Relaxed structures: TaNbAsP

In TaNbAsP, one As atom in 9 was replaced by Si or Ge. All runs used one cell of 36 atoms, in which the atoms and the lattice relaxed.

Si substituting for As in TaNbAsP (Imm2), 1 in 9, relaxed in r2SCAN:
{"group": "Imm2", "cell": {"a": 10.095, "b": 10.247, "c": 11.556}, "sites": [["As", "4c", 0.1678, 0.5, 0.2504], ["As", "4d", 0, 0.333, 0.7499], ["As", "8e", 0.1667, 0.1667, 0.2497], ["Nb", "2a", 0, 0, 0.1619], ["Nb", "4c", 0.1665, 0.5, 0.6624], ["Nb", "4d", 0, 0.3339, 0.1624], ["Nb", "8e", 0.1658, 0.1659, 0.663], ["P", "2b", 0, 0.5, 0.4987], ["P", "4c", 0.1665, 0, 0.9977], ["P", "4d", 0, 0.1659, 0.4997], ["P", "8e", 0.1667, 0.3336, 0.9989], ["Si", "2a", 0, 0, 0.7503], ["Ta", "2b", 0, 0.5, 0.9204], ["Ta", "4c", 0.1666, 0, 0.4207], ["Ta", "4d", 0, 0.1656, 0.9201], ["Ta", "8e", 0.1666, 0.3331, 0.4208]]}

Si substituting for As in TaNbAsP (Imm2), 1 in 9, relaxed in PBEsol:
{"group": "Imm2", "cell": {"a": 10.031, "b": 10.214, "c": 11.411}, "sites": [["As", "4c", 0.1679, 0.5, 0.2499], ["As", "4d", 0, 0.3329, 0.7494], ["As", "8e", 0.1667, 0.1667, 0.2491], ["Nb", "2a", 0, 0, 0.1622], ["Nb", "4c", 0.1665, 0.5, 0.6628], ["Nb", "4d", 0, 0.3339, 0.1628], ["Nb", "8e", 0.1661, 0.1661, 0.6633], ["P", "2b", 0, 0.5, 0.4986], ["P", "4c", 0.1664, 0, 0.9975], ["P", "4d", 0, 0.1659, 0.4996], ["P", "8e", 0.1667, 0.3336, 0.9988], ["Si", "2a", 0, 0, 0.7498], ["Ta", "2b", 0, 0.5, 0.9206], ["Ta", "4c", 0.1667, 0, 0.421], ["Ta", "4d", 0, 0.1658, 0.9205], ["Ta", "8e", 0.1666, 0.3331, 0.4211]]}

Ge substituting for As in TaNbAsP (Imm2), 1 in 9, relaxed in r2SCAN:
{"group": "Imm2", "cell": {"a": 10.102, "b": 10.255, "c": 11.569}, "sites": [["As", "4c", 0.1679, 0.5, 0.25], ["As", "4d", 0, 0.3331, 0.7499], ["As", "8e", 0.1664, 0.1664, 0.2499], ["Ge", "2a", 0, 0, 0.7502], ["Nb", "2a", 0, 0, 0.162], ["Nb", "4c", 0.1666, 0.5, 0.6623], ["Nb", "4d", 0, 0.3338, 0.1625], ["Nb", "8e", 0.1671, 0.1674, 0.6624], ["P", "2b", 0, 0.5, 0.4986], ["P", "4c", 0.1663, 0, 0.9979], ["P", "4d", 0, 0.1664, 0.4997], ["P", "8e", 0.1667, 0.3338, 0.9988], ["Ta", "2b", 0, 0.5, 0.9204], ["Ta", "4c", 0.1664, 0, 0.4209], ["Ta", "4d", 0, 0.1672, 0.9213], ["Ta", "8e", 0.1668, 0.3333, 0.4207]]}

Ge substituting for As in TaNbAsP (Imm2), 1 in 9, relaxed in PBEsol:
{"group": "Imm2", "cell": {"a": 10.037, "b": 10.223, "c": 11.422}, "sites": [["As", "4c", 0.168, 0.5, 0.2495], ["As", "4d", 0, 0.3331, 0.7494], ["As", "8e", 0.1663, 0.1664, 0.2494], ["Ge", "2a", 0, 0, 0.7496], ["Nb", "2a", 0, 0, 0.1624], ["Nb", "4c", 0.1666, 0.5, 0.6627], ["Nb", "4d", 0, 0.3338, 0.1629], ["Nb", "8e", 0.1673, 0.1676, 0.6627], ["P", "2b", 0, 0.5, 0.4984], ["P", "4c", 0.1661, 0, 0.9977], ["P", "4d", 0, 0.1664, 0.4996], ["P", "8e", 0.1667, 0.3338, 0.9987], ["Ta", "2b", 0, 0.5, 0.9206], ["Ta", "4c", 0.1664, 0, 0.4211], ["Ta", "4d", 0, 0.1674, 0.9216], ["Ta", "8e", 0.1668, 0.3333, 0.421]]}
